In6Al3GaP2As8 (C2)

This crystal was modelled from In3Al2PAs4 (Imm2; itself made from InAs by substitution) by replacing 25% of the Al by Ga in an ordered pattern.

Method
The geometry is from HSE06 (VASP, 450 eV cutoff) under symmetry constraints. Values from r2SCAN (VASP) follow a separate relaxation.

Computing times, on virtual CPUs of a shared Intel Xeon server
Method | k-points | One run
HSE06 (VASP) | 2×2×2 | 12 min on 16 CPUs
r2SCAN (VASP) | 4×4×4 | 4.5 min on 8 CPUs
One run is the wall time to compute the 20-atom cell from scratch, at fixed geometry with those k-points, plus any analysis of its bands, orbitals and charges, which differs between methods. Semilocal runs correct the energies, forces and stresses of HSE06 (VASP) for a coarse k-mesh, and a single run's time leaves them out.

The formation energy's elemental references include orthorhombic P. The HSE06 k-mesh is coarse, which can put its gap about 0.1 eV off.

Structure
The crystal is monoclinic (C2). Its primitive cell in fractional coordinates:
a, b, c = 5.866, 5.867, 15.031 Å; α, β, γ = 101.25°, 90.03°, 89.85°
Ga 0.75 0.6985 0.897
Al 0.25 0.1985 0.897
Al 0.75 0.4989 0.4977
Al 0.25 0.9989 0.4978
P 0 0.2065 0.413
P 0.5 0.7065 0.413
As 0.0006 0.9951 0.989
As 0.4994 0.494 0.989
As 0.0006 0.4018 0.8047
As 0.4994 0.9029 0.8047
As 0.5 0.2944 0.5887
As 0 0.7944 0.5887
As 0.5 0.1021 0.2042
As 0 0.6021 0.2042
In 0.75 0.0984 0.6968
In 0.25 0.5984 0.6968
In 0.75 0.9058 0.3115
In 0.25 0.4057 0.3115
In 0.75 0.2987 0.0973
In 0.25 0.7987 0.0973

Properties
Property | Method and value
Band gap (eV) | HSE06 gives 1.25, r2SCAN gives 0.89
Formation energy (eV/atom) | HSE06 gives −0.445, r2SCAN gives −0.458
Volume per atom (Å³) | HSE06 gives 25.37, r2SCAN gives 25.53

In HSE06 the gap is direct in this ordered cell; the valence edge is mainly As p; the conduction edge is mainly As s and In s. PBEsol in the program VASP disagrees on the band gap, giving 0.39 eV. The machine-learned potential MACE-MPA-0 disagrees on the formation energy, giving −0.318 eV/atom. The tight-binding model GFN1-xTB has no result, as it failed a test of convergence.

Stability
At 0 K, the machine-learned potential MACE-MPA-0 finds no imaginary vibration in a supercell of 80 atoms.